Relaxed structures: RuPBr

Hydrostatic pressure was applied to RuPBr. The atoms and the lattice relaxed at each pressure.

RuPBr (P-6m2), spin-polarized, unstable to distortion according to a learned potential, relaxed in rVV10 (VASP):
{"group": "P-6m2", "cell": {"a": 3.556, "c": 12.087}, "sites": [["Br", "2h", "1/3", "2/3", 0.3488], ["P", "2g", 0, 0, 0.1026], ["Ru", "1b", 0, 0, 0.5], ["Ru", "1c", "1/3", "2/3", 0]]}

RuPBr (P-6m2), at 0.5 GPa, spin-polarized, relaxed in rVV10 (VASP):
{"group": "P-6m2", "cell": {"a": 3.469, "c": 12.118}, "sites": [["Br", "2h", "1/3", "2/3", 0.3463], ["P", "2g", 0, 0, 0.1102], ["Ru", "1b", 0, 0, 0.5], ["Ru", "1c", "1/3", "2/3", 0]]}

RuPBr (P-6m2), at 1 GPa, spin-polarized, relaxed in rVV10 (VASP):
{"group": "P-6m2", "cell": {"a": 3.448, "c": 12.084}, "sites": [["Br", "2h", "1/3", "2/3", 0.3455], ["P", "2g", 0, 0, 0.1116], ["Ru", "1b", 0, 0, 0.5], ["Ru", "1c", "1/3", "2/3", 0]]}

RuPBr (P-6m2), at 1.5 GPa, spin-polarized, relaxed in rVV10 (VASP):
{"group": "P-6m2", "cell": {"a": 3.436, "c": 12.034}, "sites": [["Br", "2h", "1/3", "2/3", 0.3448], ["P", "2g", 0, 0, 0.1126], ["Ru", "1b", 0, 0, 0.5], ["Ru", "1c", "1/3", "2/3", 0]]}
